La5As4S (I4/mmm)

The starting structure is a calculated one from the Alexandria database (agm003652719).

The geometry is from r2SCAN (our DFT code, 500 eV cutoff) under symmetry constraints. Values from PBEsol (our DFT code) and the machine-learned potential PET-OMat-S follow a separate relaxation.

Computing times, on virtual CPUs of a shared AMD EPYC server
Method | k-points | One run
r2SCAN (our DFT code) | 7×7×7 | 2 min on 1 CPU
r2SCAN (VASP) | 7×7×7 | not given
PBEsol (our DFT code) | 7×7×7 | 71 s on 1 CPU
r2SCAN+D4 (our DFT code) | 7×7×7 | 69 s on 1 CPU
TM (VASP) | 7×7×7 | not given
HSE06 (our DFT code) | 7×7×7 | 72 s on 16 CPUs
PET-OMat-S | n/a | under 1 s on 1 CPU
One run is the wall time to compute the 10-atom cell from scratch, at fixed geometry with those k-points, plus any analysis of its bands, orbitals and charges, which differs between methods.

The formation energy's elemental references include the S8 molecule. The density of states is a broadened average over interpolated bands, and can be 20% or more from the value at the Fermi level itself.

data_La5As4S
_symmetry_space_group_name_H-M 'I4/mmm'
_symmetry_Int_Tables_number 139
_cell_length_a 4.344
_cell_length_b 4.344
_cell_length_c 30.692
_cell_angle_alpha 90
_cell_angle_beta 90
_cell_angle_gamma 90
loop_
_atom_site_label
_atom_site_fract_x
_atom_site_fract_y
_atom_site_fract_z
S1 0 0 0.5
As1 0 0 0.0978
As2 0 0 0.3009
La1 0 0 0
La2 0 0 0.2001
La3 0 0 0.4001

At 0 K, PBEsol finds no imaginary vibration at the zone centre.

Property | r2SCAN | PBEsol | PET-OMat-S
Formation energy (eV/atom) | −1.986 | −1.693 | −1.700
Volume per atom (Å³) | 28.96 | 27.74 | 28.88
Bulk modulus (GPa) | n/a | 75 | 67
Density of states at E_F (states/eV per atom) | 0.24 | 0.24 | n/a
Shear modulus (GPa) | n/a | 43 | 38
Debye temperature from elasticity (K) | n/a | 289 | 273
Highest phonon at Γ (cm⁻¹) | n/a | 223 | 209

It has no band gap in r2SCAN, and the states at the Fermi level are mainly La d. It has none in HSE06 either.